Orthorhombic Nb6SeS3 from first principles

Nb6SeS3 was derived from Nb3Se2 (I4/mmm) by replacing 75% of the Se by S in an ordered pattern.

Method
We optimised the atoms and lattice with plane-wave r2SCAN+D3(BJ) in VASP, keeping the symmetry. For comparison we relaxed it with rev-vdW-DF2 (VASP).

Computing times, on virtual CPUs of a shared AMD EPYC server
Method | k-points | One run
r2SCAN+D3(BJ) (VASP) | 7×7×7 | not given
r2SCAN+D3(BJ) (GPAW) | 7×7×7 | 6.9 min on 8 CPUs
rev-vdW-DF2 (VASP) | 7×7×7 | not given
MS-B86bl (VASP) | 7×7×7 | not given
One run is the wall time to compute the 10-atom cell from scratch, at fixed geometry with those k-points, plus any analysis of its bands, orbitals and charges, which differs between methods.

The formation energy's elemental references include the S8 molecule. The density of states is a broadened average over interpolated bands, and can be 20% or more from the value at the Fermi level itself. The k-mesh alone can make changes of about 3% in the density of states, so its trend here is hardly resolved.

Structure
data_Nb6SeS3
_symmetry_space_group_name_H-M 'Amm2'
_symmetry_Int_Tables_number 38
_cell_length_a 4.727
_cell_length_b 4.727
_cell_length_c 15.888
_cell_angle_alpha 90
_cell_angle_beta 90
_cell_angle_gamma 90
loop_
_atom_site_label
_atom_site_fract_x
_atom_site_fract_y
_atom_site_fract_z
S1 0 0 0.1637
S2 0.5 0 0.6647
S3 0.5 0 0.3384
Se1 0 0 0.823
Nb1 0 0 0.0003
Nb2 0.5 0 0.5016
Nb3 0 0 0.3996
Nb4 0.5 0 0.8997
Nb5 0.5 0 0.1043
Nb6 0 0 0.6047

Stability
Its r2SCAN+D3(BJ) energy of mixing from Nb3Se2 and Nb3S2 in the I4/mmm structure is +4 meV/atom.

Properties
Formation energy (eV/atom): r2SCAN+D3(BJ) gives −0.873, rev-vdW-DF2 gives −0.795
Volume per atom (Å³): r2SCAN+D3(BJ) gives 17.75, rev-vdW-DF2 gives 17.95
Density of states within 0.4 eV of E_F (states/eV per atom): r2SCAN+D3(BJ) gives 0.52, rev-vdW-DF2 gives 0.55

It has no band gap in r2SCAN+D3(BJ), and the states at the Fermi level are mainly Nb d. The tight-binding model GFN1-xTB disagrees on the density of states within 0.4 eV of E_F, giving 1.68 states/eV per atom.